Crystal record: W2TaVC4 (R-3m)

W2TaVC4 was derived from Ti2TaVC4 (R-3m; itself made from TaC by substitution) by replacing Ti by W.

How was it computed?
Structure relaxed by r2SCAN in our DFT code. Relaxed separately: the hybrid HSE06 (our DFT code) and PBEsol (our DFT code).

Computing times, on virtual CPUs of a shared AMD EPYC server
Method | k-points | One run
r2SCAN (our DFT code) | 13×13×13 | 81 s on 1 CPU
r2SCAN (VASP) | 13×13×13 | not given
PBEsol (our DFT code) | 13×13×13 | 50 s on 1 CPU
r2SCAN+SOC (our DFT code) | 13×13×13 | 1.7 min on 2 CPUs
HSE06 (our DFT code) | 11×11×11 | 37 s on 12 CPUs
One run is the wall time to compute the 8-atom cell from scratch, at fixed geometry with those k-points, plus any analysis of its bands, orbitals and charges, which differs between methods.

A machine-learned potential finds that this structure, once disturbed, distorts and gains at least 7 meV per atom. The formation energy's elemental references include diamond-cubic C. HSE06 tends to make a metal's bands too wide and its moments too large, so a GGA is often nearer to measurement. The density of states is a broadened average over interpolated bands, and can be 20% or more from the value at the Fermi level itself.

Where are the atoms?
The crystal is trigonal (R-3m). Its primitive cell in POSCAR format:
W2TaVC4
1.0
1.5367 2.6617 0
-1.5367 2.6617 0
0 -1.7745 9.9925
C W V Ta
4 2 1 1
Direct
0.377 0.377 0.1309
0.1278 0.1278 0.3833
0.8722 0.8722 0.6167
0.623 0.623 0.8691
0.7524 0.7524 0.2573
0.2476 0.2476 0.7427
0.5 0.5 0.5
0 0 0

What does the calculation predict?
Property | Method and value
Formation energy (eV/atom) | r2SCAN gives −0.221, HSE06 gives −0.177, PBEsol gives −0.218
Volume per atom (Å³) | r2SCAN gives 10.22, HSE06 gives 10.05, PBEsol gives 10.06
Bulk modulus (GPa) | PBEsol gives 359
Density of states at E_F (states/eV per atom) | r2SCAN gives 0.47, HSE06 gives 0.36, PBEsol gives 0.47

It has no band gap in r2SCAN, and the states at the Fermi level are mainly V d and W d. It has none in HSE06 either.

What is known of its stability?
At 0 K, PBEsol finds no imaginary vibration at the zone centre, though the machine-learned potential MACE-MPA-0 finds a vibration that is very soft or unstable.